Relaxed structures: GaAlSeS

One point defect at a time was put into GaAlSeS: S vacancy; S-on-Se antisite; S interstitial. The perfect cell has 36 atoms. Its lattice was held, and the atoms relaxed.

GaAlSeS (P3m1), relaxed in r2SCAN+D3(BJ):
{"group": "P3m1", "cell": {"a": 3.67, "c": 7.943}, "sites": [["Al", "1a", 0, 0, 0.2984], ["Ga", "1a", 0, 0, 0.9867], ["S", "1b", "1/3", "2/3", 0.4207], ["Se", "1c", "2/3", "1/3", 0.8348]]}

GaAlSeS (P3m1), relaxed in rVV10:
{"group": "P3m1", "cell": {"a": 3.742, "c": 7.892}, "sites": [["Al", "1a", 0, 0, 0.6978], ["Ga", "1a", 0, 0, 0.0151], ["S", "1b", "1/3", "2/3", 0.5749], ["Se", "1c", "2/3", "1/3", 0.1716]]}

A neutral S vacancy in GaAlSeS (P3m1), 36-atom cell, relaxed in r2SCAN+D3(BJ):
{"group": "R3m", "cell": {"a": 11.011, "c": 23.83}, "sites": [["Al", "9b", 0.2002, 0.1001, 0.8778], ["Al", "9b", 0.2215, 0.4429, 0.2115], ["Al", "9b", 0.2216, 0.4433, 0.877], ["Ga", "9b", 0.2163, 0.1081, 0.7731], ["Ga", "9b", 0.2206, 0.4412, 0.1078], ["Ga", "9b", 0.2219, 0.1109, 0.1062], ["S", "3a", 0, 0, 0.2507], ["S", "3a", 0, 0, 0.5842], ["S", "18c", 0.0056, 0.3389, 0.5836], ["Se", "9b", 0.1097, 0.5549, 0.0589], ["Se", "9b", 0.11, 0.555, 0.3878], ["Se", "9b", 0.1109, 0.2218, 0.0551]]}

A neutral S vacancy in GaAlSeS (P3m1), 36-atom cell, relaxed in rVV10:
{"group": "R3m", "cell": {"a": 11.225, "c": 23.676}, "sites": [["Al", "9b", 0.201, 0.1005, 0.8794], ["Al", "9b", 0.2214, 0.4428, 0.2126], ["Al", "9b", 0.2218, 0.4435, 0.8785], ["Ga", "9b", 0.2163, 0.1082, 0.7726], ["Ga", "9b", 0.2206, 0.4412, 0.107], ["Ga", "9b", 0.2215, 0.1108, 0.1058], ["S", "3a", 0, 0, 0.2526], ["S", "3a", 0, 0, 0.5853], ["S", "18c", 0.0001, 0.3287, 0.9185], ["Se", "9b", 0.1095, 0.5548, 0.0566], ["Se", "9b", 0.1098, 0.5549, 0.3858], ["Se", "9b", 0.1107, 0.2215, 0.0529]]}

A neutral S-on-Se antisite in GaAlSeS (P3m1), 36-atom cell, relaxed in r2SCAN+D3(BJ):
{"group": "R3m", "cell": {"a": 11.011, "c": 23.83}, "sites": [["Al", "9b", 0.1105, 0.5553, 0.3213], ["Al", "9b", 0.1107, 0.2213, 0.3216], ["Al", "9b", 0.1111, 0.2222, 0.9884], ["Ga", "9b", 0.1088, 0.2176, 0.2176], ["Ga", "9b", 0.1108, 0.5554, 0.2173], ["Ga", "9b", 0.1111, 0.5555, 0.5512], ["S", "3a", 0, 0, 0.1726], ["S", "9b", 0.2221, 0.4442, 0.3617], ["S", "9b", 0.2221, 0.1111, 0.0292], ["S", "9b", 0.2222, 0.4443, 0.0293], ["Se", "3a", 0, 0, 0.5002], ["Se", "3a", 0, 0, 0.8338], ["Se", "18c", 0.0017, 0.3348, 0.8337]]}

A neutral S-on-Se antisite in GaAlSeS (P3m1), 36-atom cell, relaxed in rVV10:
{"group": "R3m", "cell": {"a": 11.225, "c": 23.676}, "sites": [["Al", "9b", 0.1104, 0.5552, 0.3226], ["Al", "9b", 0.1107, 0.2214, 0.3228], ["Al", "9b", 0.111, 0.2221, 0.9897], ["Ga", "9b", 0.1088, 0.2177, 0.2169], ["Ga", "9b", 0.1107, 0.5554, 0.2167], ["Ga", "9b", 0.1111, 0.5556, 0.5505], ["S", "3a", 0, 0, 0.171], ["S", "9b", 0.2221, 0.111, 0.0308], ["S", "9b", 0.2221, 0.4442, 0.3632], ["S", "9b", 0.2222, 0.4443, 0.0307], ["Se", "3a", 0, 0, 0.4981], ["Se", "3a", 0, 0, 0.8316], ["Se", "18c", 0.0017, 0.3348, 0.8315]]}

A neutral S interstitial in GaAlSeS (P3m1), 36-atom cell, relaxed in r2SCAN+D3(BJ):
37
Lattice="0 6.3571 7.9433 -5.5054 3.1786 -7.9433 -5.5054 -3.1786 7.9433" pbc="T T T"
Al -5.449 3.156 -5.608
Se -7.278 2.072 -1.338
Se -3.663 2.116 -1.27
Se -5.472 5.278 -1.29
Ga -7.306 6.337 -0.095
Ga -5.529 3.18 -0.044
S -3.081 3.898 1.954
Al -1.232 2.83 2.214
Al -9.128 3.141 2.336
Al -7.284 -0.033 2.388
Al -3.615 0.036 2.397
Al -5.583 3.228 2.444
Al -7.363 6.37 2.377
Al -3.752 6.4 2.444
S -9.121 1.028 3.333
S -1.719 0.971 3.422
S -5.466 1.076 3.358
S -7.438 4.258 3.362
S -5.571 7.491 3.362
S -4.137 4.508 3.769
Se -5.362 -1.143 6.403
Se -3.636 2.088 6.641
Se -9.104 5.268 6.605
Se -1.791 5.284 6.641
Se -7.334 2.114 6.673
Se -5.44 5.26 6.702
Ga -7.147 -0.112 7.643
Ga -3.639 -0.072 7.776
Ga -5.474 3.113 7.871
Ga -9.188 3.199 7.899
Ga -7.304 6.336 7.852
Ga -3.598 6.362 7.871
Al -5.509 3.113 10.34
S -7.336 4.196 11.301
S -3.688 4.248 11.265
S -5.37 1.003 11.366
Ga -5.428 3.188 15.72

A neutral S interstitial in GaAlSeS (P3m1), 36-atom cell, relaxed in rVV10:
37
Lattice="0 6.4806 7.8918 -5.6124 3.2403 -7.8918 -5.6124 -3.2403 7.8918" pbc="T T T"
Al -5.556 3.216 -5.54
Se -7.414 2.113 -1.373
Se -3.732 2.155 -1.334
Se -5.573 5.378 -1.331
Ga -5.62 3.238 -0.052
S -3.136 3.971 1.954
Al -1.275 2.896 2.242
Al -7.427 -0.033 2.41
Al -3.689 0.04 2.403
Al -9.305 3.204 2.351
Al -7.509 6.495 2.381
Al -5.699 3.289 2.469
Al -3.827 6.531 2.469
S -9.299 1.048 3.346
S -1.749 0.987 3.434
S -5.573 1.093 3.376
S -7.586 4.342 3.371
S -5.683 7.639 3.372
S -4.238 4.607 3.794
Se -5.457 -1.17 6.318
Se -3.705 2.128 6.54
Se -9.278 5.365 6.519
Se -1.824 5.385 6.54
Se -7.474 2.154 6.558
Se -5.55 5.365 6.618
Ga -7.286 -0.114 7.571
Ga -3.702 -0.068 7.717
Ga -9.356 3.248 7.839
Ga -5.585 3.166 7.796
Ga -1.834 3.219 7.774
Ga -7.451 6.462 7.796
Ga -3.663 6.494 7.796
Al -5.621 3.174 10.295
S -3.759 4.33 11.212
S -5.471 1.021 11.326
S -7.475 4.28 11.268
Ga -5.534 3.24 15.608
